Orthorhombic FeGeSi from first principles

The starting structure is that of FeGe2 (I4/mcm), with 1/2 of the Ge replaced by Si in one ordered arrangement.

GPAW relaxed the cell in PBEsol, with GPAW's PBE PAW data sets, plane waves to 550 eV, Gaussian smearing of 0.1 eV. A copy was also relaxed with the machine-learned potential SevenNet-0.

Computing times, on virtual CPUs of a shared server
Method | k-points | One run
PBEsol (GPAW) | 9×9×9 | 2 min on 8 CPUs
SevenNet-0 | n/a | under 1 s on 1 CPU
One run is the wall time to compute the 6-atom cell from scratch, at fixed geometry with those k-points, plus any analysis of its bands, orbitals and charges, which differs between methods.

The density of states is a broadened average over interpolated bands, and can be 20% or more from the value at the Fermi level itself. Bulk FeGeSi was computed with parallel spins. At its relaxed geometry under PBEsol, one antiparallel start ends about 120 meV per magnetic atom higher, and no other order was tried.

The crystal is orthorhombic (Ima2). Its primitive cell in POSCAR format:
FeGeSi
1.0
-2.4047 2.8461 2.8423
2.4047 -2.8461 2.8423
2.4047 2.8461 -2.8423
Si Fe Ge
2 2 2
Direct
0.0696 0.159 0.4107
0.7483 0.659 0.5893
0.2436 0.7436 0.5
0.2436 0.2436 0
0.7487 0.3474 0.9013
0.4461 0.8474 0.0987

Property | PBEsol | SevenNet-0
Formation energy (eV/atom) | −0.256 | −0.218
Spin moment per atom (μB) | 0.33 | n/a
Volume per atom (Å³) | 12.97 | 13.41
Density of states at E_F (states/eV per atom) | 0.47 | n/a

It has no band gap in PBEsol, and the states at the Fermi level are mainly Fe d.

At 0 K, SevenNet-0 finds it unstable, with imaginary vibration at the zone centre (down to 81i cm⁻¹).